Relaxed structures: NbC

The outermost plane of Nb on both faces of a (001) film of NbC was replaced by Zr, Mo or Hf. The film has 8 atoms in its cell. They relaxed, at the in-plane lattice that an earlier step gave it.

A (001) film of NbC, about 9 Å thick, relaxed in PBE (GPAW):
8
Lattice="3.1698 0 0 0 3.1698 0 0 0 19.7145" pbc="T T F"
C 0 0 6.468
Nb 1.585 1.585 6.642
C 1.585 1.585 8.687
Nb 0 0 8.801
Nb 1.585 1.585 10.913
C 0 0 11.027
Nb 0 0 13.073
C 1.585 1.585 13.246

A (001) film of NbC, about 9 Å thick, with Zr for the outermost Nb, relaxed in PBE (GPAW):
8
Lattice="3.1698 0 0 0 3.1698 0 0 0 19.7988" pbc="T T F"
C 0 0 6.47
Zr 1.585 1.585 6.544
Nb 0 0 8.802
C 1.585 1.585 8.767
C 0 0 11.032
Nb 1.585 1.585 10.997
Zr 0 0 13.255
C 1.585 1.585 13.329

A (001) film of NbC, about 9 Å thick, with Mo for the outermost Nb, relaxed in PBE (GPAW):
8
Lattice="3.1698 0 0 0 3.1698 0 0 0 19.7988" pbc="T T F"
C 0 0 6.539
Mo 1.585 1.585 6.73
Nb 0 0 8.801
C 1.585 1.585 8.756
C 0 0 11.043
Nb 1.585 1.585 10.998
Mo 0 0 13.068
C 1.585 1.585 13.26

A (001) film of NbC, about 9 Å thick, with Hf for the outermost Nb, relaxed in PBE (GPAW):
8
Lattice="3.1698 0 0 0 3.1698 0 0 0 19.7988" pbc="T T F"
C 0 0 6.461
Hf 1.585 1.585 6.553
Nb 0 0 8.808
C 1.585 1.585 8.768
C 0 0 11.031
Nb 1.585 1.585 10.991
Hf 0 0 13.246
C 1.585 1.585 13.338
